Relaxed structures: Gd2Sn2O7

In Gd2Sn2O7, one Gd atom in 8 was replaced by Sr, Zr or Hf. All runs used one cell of 44 atoms, in which the atoms and the lattice relaxed.

Gd2Sn2O7 (Fd-3m), spin-polarized, relaxed in r2SCAN:
{"group": "Fd-3m", "origin": 2, "cell": {"a": 10.478}, "sites": [["Gd", "16c", 0, 0, 0], ["O", "8a", 0.125, 0.125, 0.125], ["O", "48f", 0.0856, 0.375, 0.875], ["Sn", "16d", 0, 0, 0.5]]}

Gd2Sn2O7 (Fd-3m), spin-polarized, relaxed in HSE06:
{"group": "Fd-3m", "origin": 2, "cell": {"a": 10.465}, "sites": [["Gd", "16c", 0, 0, 0], ["O", "8a", 0.125, 0.125, 0.125], ["O", "48f", 0.0851, 0.375, 0.875], ["Sn", "16d", 0, 0, 0.5]]}

Sr substituting for Gd in Gd2Sn2O7 (Fd-3m), 1 in 8, spin-polarized, relaxed in PBEsol:
{"group": "P2/m", "cell": {"a": 7.405, "b": 7.421, "c": 10.482, "beta": 90.16}, "sites": [["Gd", "1a", 0, 0, 0], ["Gd", "1f", 0, 0.5, 0.5], ["Gd", "1h", 0.5, 0.5, 0.5], ["Gd", "4o", 0.2503, 0.25, 0.7506], ["O", "2m", 0.2346, 0, 0.8665], ["O", "2m", 0.2382, 0, 0.1697], ["O", "2m", 0.2504, 0, 0.5857], ["O", "2n", 0.2479, 0.5, 0.3409], ["O", "2n", 0.2489, 0.5, 0.9126], ["O", "2n", 0.2504, 0.5, 0.6244], ["O", "4o", 0.0362, 0.214, 0.376], ["O", "4o", 0.0387, 0.2899, 0.125], ["O", "4o", 0.4626, 0.2125, 0.3759], ["O", "4o", 0.4627, 0.2971, 0.1309], ["Sn", "1b", 0, 0.5, 0], ["Sn", "1c", 0, 0, 0.5], ["Sn", "1e", 0.5, 0.5, 0], ["Sn", "1g", 0.5, 0, 0.5], ["Sn", "4o", 0.2493, 0.2509, 0.251], ["Sr", "1d", 0.5, 0, 0]]}

Sr substituting for Gd in Gd2Sn2O7 (Fd-3m), 1 in 8, spin-polarized, relaxed in r2SCAN:
{"group": "P2/m", "cell": {"a": 7.423, "b": 7.442, "c": 10.512, "beta": 90.19}, "sites": [["Gd", "1a", 0, 0, 0], ["Gd", "1f", 0, 0.5, 0.5], ["Gd", "1h", 0.5, 0.5, 0.5], ["Gd", "4o", 0.2506, 0.2498, 0.7506], ["O", "2m", 0.235, 0, 0.8665], ["O", "2m", 0.2388, 0, 0.1718], ["O", "2m", 0.2504, 0, 0.5834], ["O", "2n", 0.2478, 0.5, 0.3387], ["O", "2n", 0.249, 0.5, 0.9147], ["O", "2n", 0.2505, 0.5, 0.6244], ["O", "4o", 0.0383, 0.2118, 0.3759], ["O", "4o", 0.0408, 0.292, 0.125], ["O", "4o", 0.4602, 0.2989, 0.1305], ["O", "4o", 0.4604, 0.2104, 0.3758], ["Sn", "1b", 0, 0.5, 0], ["Sn", "1c", 0, 0, 0.5], ["Sn", "1e", 0.5, 0.5, 0], ["Sn", "1g", 0.5, 0, 0.5], ["Sn", "4o", 0.2492, 0.251, 0.2511], ["Sr", "1d", 0.5, 0, 0]]}

Zr substituting for Gd in Gd2Sn2O7 (Fd-3m), 1 in 8, spin-polarized, relaxed in PBEsol:
44
Lattice="-0.008 5.2268 -5.2238 0.0026 5.2157 5.2128 10.437 -0.0054 0.0105" pbc="T T T"
O 8.127 5.303 -5.106
Sn 9.126 3.915 -3.909
Sn 1.288 6.532 -3.914
Zr 6.572 6.356 -3.801
O 10.419 5.217 -2.982
O 7.749 4.876 -2.66
O 7.715 7.709 -2.695
O 2.614 2.617 -2.604
O 5.605 2.637 -2.621
O 9.995 2.619 -2.582
O 2.613 5.608 -2.615
O 0.356 7.836 -2.606
O 5.309 5.301 -2.285
Sn 9.095 1.302 -1.28
Gd 3.93 1.353 -1.27
Gd 1.298 3.916 -1.295
Sn 6.509 3.903 -1.28
Sn 3.914 6.542 -1.329
Gd 9.143 6.54 -1.282
O 2.615 7.85 -0.414
O 7.762 2.571 -0.344
O 2.239 0.01 0.002
O 10.412 2.207 0.017
O 5.171 3.031 -0.033
O 3.02 5.236 -0.012
O 7.441 5.217 -0.006
O 10.418 5.213 0.021
O 5.216 7.461 -0.021
O -0.004 8.234 -0.004
O 5.324 0.102 0.109
O 2.584 2.629 0.405
O 7.826 7.84 0.364
Sn 3.916 3.92 1.307
Gd 9.107 3.886 1.297
Gd 1.309 6.508 1.317
Sn 6.518 6.525 1.305
Gd 3.895 9.139 1.285
O 5.206 5.224 2.256
O 4.89 2.549 2.532
O 2.596 4.825 2.596
O 7.814 5.564 2.628
O 10.415 5.216 3.038
Sn 1.304 3.923 3.911
Gd 6.497 3.901 3.893

Zr substituting for Gd in Gd2Sn2O7 (Fd-3m), 1 in 8, spin-polarized, relaxed in r2SCAN:
44
Lattice="-0.0136 5.2221 -5.2249 0.0047 5.2253 5.2282 10.4514 -0.0089 0.0183" pbc="T T T"
O 8.17 5.244 -5.149
Gd 3.921 3.937 -3.922
Sn 9.123 3.909 -3.894
Sn 1.288 6.53 -3.911
Zr 6.525 6.488 -3.88
O -0.003 5.211 -3.018
O 2.606 2.624 -2.617
O 5.629 2.63 -2.614
O 9.997 2.605 -2.57
O 7.832 4.83 -2.582
O 2.617 5.632 -2.614
O 0.377 7.828 -2.596
O 7.767 7.752 -2.614
O 5.296 5.292 -2.255
Gd 3.924 1.337 -1.28
Sn 9.112 1.29 -1.265
Gd 1.295 3.919 -1.298
Sn 6.521 3.912 -1.287
Sn 3.925 6.54 -1.317
Gd 9.124 6.503 -1.294
O 2.618 7.847 -0.419
O 7.753 2.544 -0.331
O 2.213 0.011 -0.002
O 5.275 0.078 0.037
O 10.423 2.192 0.034
O 5.191 3.02 -0.015
O 3.04 5.229 -0.008
O 7.415 5.202 0.03
O 10.434 5.205 0.038
O 5.224 7.442 0.002
O -0.003 8.256 0.023
O 2.589 2.629 0.421
O 7.838 7.822 0.422
Sn 3.919 3.921 1.314
Gd 9.114 3.886 1.335
Gd 1.298 6.528 1.317
Sn 6.523 6.527 1.324
O 5.208 5.234 2.229
O 4.867 2.585 2.57
O 2.596 4.809 2.605
O 7.822 5.608 2.644
O 10.428 5.211 3.069
Sn 1.304 3.922 3.927
Gd 6.527 3.915 3.933

Hf substituting for Gd in Gd2Sn2O7 (Fd-3m), 1 in 8, spin-polarized, relaxed in PBEsol:
44
Lattice="-0.0218 5.2347 -5.2258 -0.0031 5.2201 5.2112 10.4453 -0.0249 0.0186" pbc="T T T"
O 8.148 5.247 -5.11
Gd 3.914 3.95 -3.919
O 0.031 5.201 -3.024
O 7.667 7.71 -2.709
O 5.568 2.63 -2.599
O 2.639 5.629 -2.64
O 0.334 7.826 -2.615
O 7.965 4.706 -2.476
O 5.341 5.321 -2.302
Gd 1.284 3.923 -1.326
Sn 6.523 3.927 -1.324
Gd 9.089 6.45 -1.331
Sn 3.944 6.538 -1.335
Sn 1.271 9.136 -1.317
Sn 9.112 1.269 -1.246
Gd 6.556 9.169 -1.247
O 2.625 7.853 -0.446
O 7.684 2.494 -0.292
O 10.413 2.215 0.029
O 3.032 5.225 -0.042
O 7.413 5.179 0.043
O 10.41 5.195 0.01
O 5.222 7.503 -0.028
O 0.006 8.216 0.008
O 5.325 0.155 0.094
O 5.266 2.98 0.061
O 2.602 2.627 0.372
O 7.832 7.808 0.355
Hf 6.377 1.544 1.208
Sn 1.313 1.307 1.298
Sn 3.881 3.943 1.302
Gd 9.135 3.888 1.338
Sn 6.506 6.524 1.314
Gd 1.262 6.554 1.282
Sn 9.134 9.1 1.311
O 5.187 5.217 2.26
O 4.89 2.539 2.474
O 2.572 4.84 2.59
O 2.606 7.848 2.577
O 10.034 7.771 2.626
O 7.802 5.583 2.652
O 10.397 5.163 3.042
Gd 3.871 6.51 3.873
O 2.238 5.227 5.192

Hf substituting for Gd in Gd2Sn2O7 (Fd-3m), 1 in 8, spin-polarized, relaxed in r2SCAN:
44
Lattice="-0.0275 5.2496 -5.2378 -0.0128 5.2375 5.2259 10.4815 -0.0402 0.0146" pbc="T T T"
O 8.247 5.186 -5.171
Gd 3.923 3.958 -3.939
O 0.035 5.209 -3.042
O 2.654 5.655 -2.654
O 7.667 7.722 -2.705
O 5.588 2.638 -2.611
O 0.332 7.844 -2.619
O 8.012 4.659 -2.475
O 5.377 5.357 -2.303
Sn 9.142 1.256 -1.251
Gd 1.283 3.931 -1.33
Sn 6.544 3.925 -1.332
Gd 9.103 6.44 -1.344
Sn 3.949 6.558 -1.336
Sn 1.258 9.162 -1.32
Gd 6.595 9.205 -1.22
O 2.632 7.886 -0.469
O 7.69 2.466 -0.289
O 10.438 2.193 0.031
O 7.419 5.174 0.043
O 10.433 5.187 0.005
O 3.032 5.251 -0.041
O 5.235 7.524 -0.033
O 0.011 8.238 0.016
O 5.353 0.166 0.099
O 5.258 3.013 0.055
O 2.6 2.639 0.383
O 7.858 7.804 0.372
Hf 6.331 1.589 1.241
Sn 1.316 1.31 1.302
Gd 9.155 3.876 1.338
Sn 3.874 3.969 1.3
Sn 6.516 6.532 1.315
Gd 1.248 6.57 1.288
Sn 9.171 9.097 1.314
O 5.187 5.234 2.26
O 4.868 2.556 2.474
O 2.564 4.846 2.594
O 10.059 7.771 2.634
O 2.605 7.872 2.58
O 7.817 5.603 2.656
O 10.425 5.163 3.052
Gd 3.873 6.526 3.875
O 2.221 5.246 5.201
